Crystal record: Sr5Co2MoO10 (I4/mmm)

The starting structure is that of Sr5Ni2BiO10 (I4/mmm), with Ni replaced by Co, and Bi replaced by Mo.

Method
VASP relaxed the atoms and the lattice in PBE+U, with PBE PAW potentials (O, Co, Sr_sv, Mo_pv), a 520 eV cutoff, Gaussian smearing of 0.05 eV, U = 3.32 eV on Co d, U = 4.38 eV on Mo d and 4×4×4 k-points along the computed cell's own vectors. r2SCAN was run once at that geometry, with no U, from the same starting spins. The spins are collinear and spin–orbit coupling is left out, so no moment has an orbital part. An atom's moment is the part within a sphere round it, so the atoms' moments needn't add up to the cell's. In a test, such moments on V to Ni lay typically 0.2 to 0.4 μB from measured ordered moments. In a test, a search of spin orders like the one below ended with antiparallel spins for three in four known antiferromagnets, and with parallel ones for seven in eight ferromagnets.

Computing times, on virtual CPUs of a shared Intel Xeon server
Method | k-points | Work | Runs | Total CPU time
PBE+U (VASP) | 4×4×4 | 1 cell of 18 atoms, relaxed | 6 | 10 h
r2SCAN (VASP) | 4×4×4 | 1 cell of 18 atoms, fixed geometry | 1 | 40 min
A total includes any relaxation, mostly from another method's geometry, and further runs for band edges, spin states, other properties or references, whose cells and meshes can differ.

A machine-learned potential finds that the relaxed structure, once disturbed, distorts and gains about 125 meV per atom or more. In a metal, r2SCAN tends to overstate moments. The PBE+U formation energy is against the pure elements, each relaxed by the same method but with no U on Co or Mo. It includes the fitted corrections of Wang et al. (2021) that the Materials Project uses: −0.687 eV for each O, −1.638 eV for each Co and −3.202 eV for each Mo. In a test on known compounds, such values lay typically 0.05 eV per atom from measured enthalpies, and over 0.18 in one case of ten. It doesn't show whether the crystal is stable against other compounds.

Structure
The crystal is tetragonal (I4/mmm). Its 18-atom cell in fractional coordinates:
a, b, c = 5.279, 5.279, 9.938 Å; α, β, γ = 105.4°, 74.6°, 90°
O 0.5 0 0.5
O 0 0.5 0.5
O 0.5 0.5 0.5
O 0 0 0.5
O 0.8702 0.1298 0.2595
O 0.1298 0.8702 0.7405
O 0.3993 0.6007 0.2013
O 0.6007 0.3993 0.7987
O 0 0.5 0
O 0.5 0 0
Co 0.2402 0.7598 0.5196
Co 0.7598 0.2402 0.4804
Sr 0 0 0
Sr 0.3526 0.1474 0.2949
Sr 0.8526 0.6474 0.2949
Sr 0.6474 0.8526 0.7051
Sr 0.1474 0.3526 0.7051
Mo 0.5 0.5 0

Spin moments in μB, in the same order of atoms:
PBE+U: 0.05 0.05 0.05 0.05 0.03 0.03 −0.08 −0.08 0.00 0.00 2.22 2.22 0.01 0.00 0.00 0.00 0.00 2.00
r2SCAN: 0.20 0.20 0.20 0.20 0.16 0.16 −0.03 −0.03 −0.01 −0.01 2.57 2.57 0.01 0.00 0.00 0.00 0.00 1.00

Results
Property | Method and value
Net spin moment of the 18-atom cell | PBE+U gives 6.73 μB, r2SCAN gives 7.42 μB
Formation energy | PBE+U gives −2.358 eV/atom
Volume | PBE+U gives 14.26 Å³ per atom

In PBE+U the state given has parallel spins, and no gap or one of under 0.1 eV. Its spins started with sizes of 4 μB on Co and 1 μB on Mo. The crystal was first relaxed from a start with parallel spins, and two other patterns of signs were then tried at that geometry. The first state is the one given. The nearest other had antiparallel spins that don't cancel, with a net moment of 2.98 μB for this cell, and lay 1 meV per atom of Co or Mo above it. So small a difference leaves the true order open. The relaxation kept the symmetry of the atoms and their starting spins. Any distortions of under 0.02 Å were then averaged out. r2SCAN reached another spin state than PBE+U did.